Crystal record: WMo3Se3Te5 (P3m1)

The starting structure is that of MoTe2 (P6_3/mmc), with 3/8 of the Te replaced by Se and 1/4 of the Mo replaced by W in one ordered arrangement.

The geometry is from rev-vdW-DF2 (VASP, 450 eV cutoff) under symmetry constraints. Single-point runs followed with the hybrid HSE06@PBE (GPAW) and GLLB-SC (GPAW).

Computing times, on virtual CPUs of a shared server
Method | k-points | One run
rev-vdW-DF2 (VASP) | 8×8×1 | not given
GLLB-SC (GPAW) | 8×8×1 | 1.9 min on 2 CPUs
HSE06@PBE (GPAW) | 5×5×1 | 1.7 min on 4 CPUs
One run is the wall time to compute the 12-atom cell from scratch, at fixed geometry with those k-points, plus any analysis of its bands, orbitals and charges, which differs between methods.

Spin-orbit coupling is left out of the properties listed below, though the crystal holds Te and W.

The crystal is trigonal (P3m1). Its primitive cell in fractional coordinates:
a, b, c = 3.443, 3.443, 27.414 Å; α, β, γ = 90°, 90°, 120°
Se 0.3333 0.6667 0.936
Se 0.3333 0.6667 0.8165
Se 0.3333 0.6667 0.3095
Mo 0.3333 0.6667 0.629
Mo 0.6667 0.3333 0.3684
Mo 0.3333 0.6667 0.1233
Te 0.6667 0.3333 0.6965
Te 0.6667 0.3333 0.5615
Te 0.6667 0.3333 0.1908
Te 0.3333 0.6667 0.4364
Te 0.6667 0.3333 0.0559
W 0.6667 0.3333 0.8762

W has 6 Se at 2.58 Å.

Property | Method and value
Band gap (eV) | rev-vdW-DF2 gives 0.52, HSE06@PBE gives 1.00, GLLB-SC gives 0.72
Formation energy (eV/atom) | rev-vdW-DF2 gives −0.356
Volume per atom (Å³) | rev-vdW-DF2 gives 23.45
Harmonic-mean electron mass (m_e) | GLLB-SC gives 0.445
Harmonic-mean hole mass (m_e) | rev-vdW-DF2 gives 2.58

In rev-vdW-DF2 the valence edge is mainly Mo d and Se p; the conduction edge is mainly W d. In Quantum ESPRESSO, rev-vdW-DF2 gives a harmonic-mean hole mass of 2.26 m_e.